Relaxed structures: YbIn2O4

Shear strain was applied to YbIn2O4 between [0001] and [1-100]. The strain is the decrease of the right angle between them, in hundredths of a radian. Only the atoms relaxed in the strained cells.

YbIn2O4 (C2/m), +1.5% shear strain between [0001] and [1-100], relaxed in r2SCAN (VASP):
{"group": "C2/m", "cell": {"a": 6.242, "b": 3.605, "c": 9.199, "beta": 102.19}, "sites": [["In", "4i", 0.2162, 0, 0.657], ["O", "4i", 0.135, 0, 0.401], ["O", "4i", 0.2052, 0.5, 0.122], ["Yb", "2a", 0, 0, 0]]}

YbIn2O4 (C2/m), +1.5% shear strain between [0001] and [1-100], relaxed in PBEsol (VASP) (doubtful: it relaxed to a cell whose proportions differ from the given one's by over 8%):
{"group": "C2/m", "cell": {"a": 6.241, "b": 3.604, "c": 9.146, "beta": 102.26}, "sites": [["In", "4i", 0.2163, 0, 0.6573], ["O", "4i", 0.135, 0, 0.401], ["O", "4i", 0.2046, 0.5, 0.1204], ["Yb", "2a", 0, 0, 0]]}

YbIn2O4 (C2/m), +3% shear strain between [0001] and [1-100], relaxed in r2SCAN (VASP):
{"group": "C2/m", "cell": {"a": 6.243, "b": 3.605, "c": 9.169, "beta": 101.37}, "sites": [["In", "4i", 0.2136, 0, 0.6571], ["O", "4i", 0.1361, 0, 0.4009], ["O", "4i", 0.2031, 0.5, 0.1221], ["Yb", "2a", 0, 0, 0]]}

YbIn2O4 (C2/m), +3% shear strain between [0001] and [1-100], relaxed in PBEsol (VASP) (doubtful: it relaxed to a cell whose proportions differ from the given one's by over 8%):
{"group": "C2/m", "cell": {"a": 6.242, "b": 3.604, "c": 9.116, "beta": 101.44}, "sites": [["In", "4i", 0.2137, 0, 0.6574], ["O", "4i", 0.1361, 0, 0.4009], ["O", "4i", 0.2026, 0.5, 0.1205], ["Yb", "2a", 0, 0, 0]]}

YbIn2O4 (C2/m), +4.5% shear strain between [0001] and [1-100], relaxed in r2SCAN (VASP):
{"group": "C2/m", "cell": {"a": 6.244, "b": 3.605, "c": 9.14, "beta": 100.55}, "sites": [["In", "4i", 0.2108, 0, 0.6572], ["O", "4i", 0.1375, 0, 0.4009], ["O", "4i", 0.201, 0.5, 0.1223], ["Yb", "2a", 0, 0, 0]]}

YbIn2O4 (C2/m), +4.5% shear strain between [0001] and [1-100], relaxed in PBEsol (VASP):
{"group": "C2/m", "cell": {"a": 6.243, "b": 3.604, "c": 9.087, "beta": 100.62}, "sites": [["In", "4i", 0.2111, 0, 0.6575], ["O", "4i", 0.1374, 0, 0.4009], ["O", "4i", 0.2006, 0.5, 0.1206], ["Yb", "2a", 0, 0, 0]]}
